Computed properties of Mg4Ta2Pd3Pt3 (Pmma)

Mg4Ta2Pd3Pt3 was built from Mg2TaPt3 (P4/mmm) by making a 2 + 2 superlattice of Pt and Pd (110) planes.

Structure relaxed by r2SCAN in our DFT code. Relaxed separately: the hybrid HSE06 (our DFT code) and the machine-learned potential PET-MAD-S 1.6.

Computing times, on virtual CPUs of a shared AMD EPYC server
Method | k-points | One run
r2SCAN (our DFT code) | 8×4×3 | 1.8 min on 2 CPUs
r2SCAN (VASP) | 8×4×3 | not given
TM (VASP) | 8×4×3 | not given
r2SCAN+SOC (our DFT code) | 8×4×3 | 1.9 min on 8 CPUs
HSE06 (our DFT code) | 8×4×3 | 85 s on 16 CPUs
PET-MAD-S 1.6 | n/a | under 1 s on 1 CPU
One run is the wall time to compute the 24-atom cell from scratch, at fixed geometry with those k-points, plus any analysis of its bands, orbitals and charges, which differs between methods.

HSE06 tends to make a metal's bands too wide and its moments too large, so a GGA is often nearer to measurement. The density of states is a broadened average over interpolated bands, and can be 20% or more from the value at the Fermi level itself.

The crystal is orthorhombic (Pmma). Its primitive cell in extended XYZ format, in Å:
24
Lattice="0 4.1503 0 0 0 8.2925 10.962 0 0" pbc="T T T"
Mg 7.238 0 8.28
Mg 7.24 0 4.158
Mg 7.238 2.075 2.085
Mg 7.24 2.075 6.208
Mg 3.724 0 8.28
Mg 3.722 0 4.158
Mg 3.724 2.075 2.085
Mg 3.722 2.075 6.208
Ta 0 0 8.284
Ta 0 0 4.149
Ta 0 2.075 2.081
Ta 0 2.075 6.216
Pd 5.481 2.075 0.001
Pd 5.481 0 2.072
Pd 9.049 2.075 0.002
Pd 9.049 0 2.071
Pd 1.913 2.075 0.002
Pd 1.913 0 2.071
Pt 5.481 2.075 4.143
Pt 5.481 0 6.223
Pt 9.093 2.075 4.14
Pt 9.093 0 6.225
Pt 1.869 2.075 4.14
Pt 1.869 0 6.225

At 0 K, PET-MAD-S 1.6 finds no imaginary vibration in a supercell of 48 atoms.

Method | Formation energy (eV/atom) | Volume per atom (Å³) | Bulk modulus (GPa) | Density of states within 0.4 eV of E_F (states/eV per atom)
r2SCAN | −0.689 | 15.72 | n/a | 0.42
HSE06 | −0.779 | 15.71 | n/a | 0.35
PET-MAD-S 1.6 | −0.690 | 15.82 | 122 | n/a

It has no band gap in r2SCAN. It has none in HSE06 either. The force field EAM has no result, as it relaxes the crystal to another structure.